Crystal record: ZrTaAl4 (F-43m)

This crystal was modelled from ScTaAl4 (F-43m) by replacing Sc by Zr.

Method
Structure relaxed by r2SCAN in our DFT code. Relaxed separately: PBEsol (our DFT code).

Computing times, on virtual CPUs of a shared AMD EPYC server
Method | k-points | One run
r2SCAN (our DFT code) | 9×9×9 | 21 s on 1 CPU
r2SCAN (VASP) | 9×9×9 | not given
PBEsol (our DFT code) | 9×9×9 | 14 s on 1 CPU
SCAN (VASP) | 9×9×9 | not given
HSE06 (our DFT code) | 7×7×7 | 50 s on 2 CPUs
HISS (our DFT code) | 7×7×7 | 62 s on 2 CPUs
One run is the wall time to compute the 6-atom cell from scratch, at fixed geometry with those k-points, plus any analysis of its bands, orbitals and charges, which differs between methods.

The plasma energy is the unscreened one, from the bands' slopes on the Fermi surface, which was sampled on a fine grid of its own, and not on the k-mesh. It is not the plasmon's energy, which is shifted by transitions between bands. Among metals that have been measured, Drude fits to optical data mostly come within 10% of such values for simple and noble metals. They are up to about 40% lower for transition metals and their compounds, and lower still for strongly correlated ones. Spin-orbit coupling can matter with Ta: in tests on metals with 5d elements, it lowered the plasma energy by 5% typically and 17% at most. The product ρλ of resistivity and mean free path follows from the Fermi surface alone, which was sampled on a fine grid of its own, and not on the k-mesh. It assumes one mean free path λ for all electrons, and gives neither ρ nor λ by itself. The smaller it is, the less resistivity a thin film's or wire's surfaces add. As a guide to real films it is rough: among metals that have been measured, fits to resistivity against thickness match it for some, and are larger for most, at times tenfold. Spin-orbit coupling can matter with Ta: in tests on W and Pt, it raised ρλ by 10 to 25%.

Structure
data_ZrTaAl4
_symmetry_space_group_name_H-M 'F-43m'
_symmetry_Int_Tables_number 216
_cell_length_a 7.344
_cell_length_b 7.344
_cell_length_c 7.344
_cell_angle_alpha 90
_cell_angle_beta 90
_cell_angle_gamma 90
loop_
_atom_site_label
_atom_site_fract_x
_atom_site_fract_y
_atom_site_fract_z
Al1 0.1249 0.1249 0.6249
Zr1 0 0 0
Ta1 0.25 0.25 0.25

Stability
At 0 K, PBEsol finds no imaginary vibration in a supercell of 48 atoms.

Properties
Method | Formation energy (eV/atom) | Volume per atom (Å³) | Drude plasma energy (mean over directions), in eV | Resistivity times mean free path, ρλ (mean over directions), in 10⁻¹⁶ Ω m²
r2SCAN | −0.416 | 16.50 | n/a | n/a
PBEsol | −0.351 | 16.33 | 4.11 | 16.3

It has no band gap in r2SCAN, and the states at the Fermi level are mainly Zr d and Ta d. It has none in HSE06 or HISS either.